Relaxed structures: Cu3AsS4

In Cu3AsS4, one Cu atom in 12 was replaced by Mn, Ni or Pt. All runs used one cell of 32 atoms, in which the atoms and the lattice relaxed.

Mn substituting for Cu in Cu3AsS4 (P-43m), 1 in 12, spin-polarized, relaxed in r2SCAN:
{"group": "I-42m", "cell": {"a": 10.597, "c": 10.553}, "sites": [["As", "8i", 0.2468, 0.2468, 0.9972], ["Cu", "2a", 0, 0, 0], ["Cu", "4c", 0, 0.5, 0], ["Cu", "16j", 0.003, 0.2516, 0.2494], ["Mn", "2b", 0, 0, 0.5], ["S", "8i", 0.1232, 0.1232, 0.1257], ["S", "8i", 0.1283, 0.1283, 0.6319], ["S", "16j", 0.122, 0.3765, 0.8732]]}

Mn substituting for Cu in Cu3AsS4 (P-43m), 1 in 12, spin-polarized, relaxed in PBEsol:
{"group": "I-42m", "cell": {"a": 10.54, "c": 10.376}, "sites": [["As", "8i", 0.2491, 0.2491, 0.999], ["Cu", "2a", 0, 0, 0], ["Cu", "4c", 0, 0.5, 0], ["Cu", "16j", 0.0045, 0.2492, 0.2511], ["Mn", "2b", 0, 0, 0.5], ["S", "8i", 0.1118, 0.1118, 0.6329], ["S", "8i", 0.1222, 0.1222, 0.124], ["S", "16j", 0.1199, 0.3751, 0.8703]]}

Ni substituting for Cu in Cu3AsS4 (P-43m), 1 in 12, relaxed in r2SCAN:
{"group": "I-42m", "cell": {"a": 10.537, "c": 10.446}, "sites": [["As", "8i", 0.2491, 0.2491, 0.0006], ["Cu", "2a", 0, 0, 0], ["Cu", "4c", 0, 0.5, 0], ["Cu", "16j", 0.0014, 0.2481, 0.7474], ["Ni", "2b", 0, 0, 0.5], ["S", "8i", 0.1184, 0.1184, 0.6221], ["S", "8i", 0.1227, 0.1227, 0.1271], ["S", "16j", 0.1235, 0.3749, 0.8728]]}

Ni substituting for Cu in Cu3AsS4 (P-43m), 1 in 12, relaxed in PBEsol:
{"group": "I-42m", "cell": {"a": 10.459, "c": 10.396}, "sites": [["As", "8i", 0.2499, 0.2499, 0.0011], ["Cu", "2a", 0, 0, 0], ["Cu", "4c", 0, 0.5, 0], ["Cu", "16j", 0.001, 0.2484, 0.7484], ["Ni", "2b", 0, 0, 0.5], ["S", "8i", 0.1163, 0.1163, 0.6248], ["S", "8i", 0.1212, 0.1212, 0.1284], ["S", "16j", 0.1221, 0.377, 0.8714]]}

Pt substituting for Cu in Cu3AsS4 (P-43m), 1 in 12, relaxed in r2SCAN:
{"group": "I-42m", "cell": {"a": 10.677, "c": 10.323}, "sites": [["As", "8i", 0.2417, 0.2417, 0.9993], ["Cu", "2a", 0, 0, 0], ["Cu", "4c", 0, 0.5, 0], ["Cu", "16j", 0.0032, 0.2499, 0.7451], ["Pt", "2b", 0, 0, 0.5], ["S", "8i", 0.1194, 0.1194, 0.1322], ["S", "8i", 0.1298, 0.1298, 0.6197], ["S", "16j", 0.1225, 0.375, 0.8729]]}

Pt substituting for Cu in Cu3AsS4 (P-43m), 1 in 12, relaxed in PBEsol:
{"group": "I-42m", "cell": {"a": 10.593, "c": 10.288}, "sites": [["As", "8i", 0.2428, 0.2428, 0.0002], ["Cu", "2a", 0, 0, 0], ["Cu", "4c", 0, 0.5, 0], ["Cu", "16j", 0.0025, 0.2503, 0.7469], ["Pt", "2b", 0, 0, 0.5], ["S", "8i", 0.1179, 0.1179, 0.1333], ["S", "8i", 0.1276, 0.1276, 0.6242], ["S", "16j", 0.1213, 0.3775, 0.8718]]}
